ScTiFe3Re (R3m)

ScTiFe3Re was derived from ScTiMn4 (F-43m) by replacing Mn by Fe, then replacing 25% of the Fe by Re in an ordered pattern.

How was it computed?
The geometry is from r2SCAN (500 eV cutoff) under symmetry constraints. Values from PBEsol and the machine-learned potential MACE-MPA-0 follow a separate relaxation.

Computing times, on virtual CPUs of a shared AMD EPYC server
Method | k-points | One run
r2SCAN | 10×10×10 | 3.1 min on 1 CPU
PBEsol | 10×10×10 | 1.7 min on 1 CPU
MACE-MPA-0 | n/a | under 1 s on 1 CPU
PBEsol+DMFT (w2dynamics) | 8×8×8 | not given
One run is the wall time to compute the 6-atom cell from scratch, at fixed geometry with those k-points, plus any analysis of its bands, orbitals and charges, which differs between methods. DMFT's k-points and times are for primitive cells, which can have fewer atoms, and one run covers its bands and all the iterations of its loop.

r2SCAN tends to overstate a metal's moments. The density of states is a broadened average over interpolated bands, and can be 20% or more from the value at the Fermi level itself. Bulk ScTiFe3Re was computed with parallel spins. At its relaxed geometry under PBEsol, one antiparallel start ends about 20 meV per magnetic atom lower, so the moment, gap and stability given are not the ground state's. That test may not hold for r2SCAN, which finds much larger moments.

Where are the atoms?
The crystal is trigonal (R3m). Its primitive cell in POSCAR format:
ScTiFe3Re
1.0
0 3.4846 3.4846
3.5565 -0.0719 3.5565
3.4846 3.4846 0
Sc Ti Re Fe
1 1 1 3
Direct
0 0 0
0.7491 0.7526 0.7491
0.3754 0.8738 0.3754
0.3751 0.3745 0.8753
0.3751 0.3745 0.3751
0.8753 0.3745 0.3751

What is known of its stability?
At 0 K, r2SCAN finds no imaginary vibration at the zone centre. Its r2SCAN energy of mixing from ScTiFe4 and ScTiRe4 in the F-43m structure is +73 meV/atom.

What does the calculation predict?
Property | Method and value
Formation energy (eV/atom) | PBEsol gives −0.265, MACE-MPA-0 gives −0.241
Spin moment per atom (μB) | PBEsol gives 0.33
Volume per atom (Å³) | PBEsol gives 13.47, MACE-MPA-0 gives 14.40
Bulk modulus (GPa) | MACE-MPA-0 gives 162
Density of states within 0.4 eV of E_F (states/eV per atom) | PBEsol gives 1.08

Dynamical mean-field theory (PBEsol+DMFT in w2dynamics; U = 6.6 eV and J = 0.82 eV on Fe d; U = 3.7 eV and J = 0.57 eV on Ti d) describes the paramagnet at 600 K. Such results depend on U and J. The paramagnet is a metal whose quasiparticles are damped, so its mass enhancement is rough. It has a mass enhancement of 2.0 and unscreened d moments of up to 0.9 μB.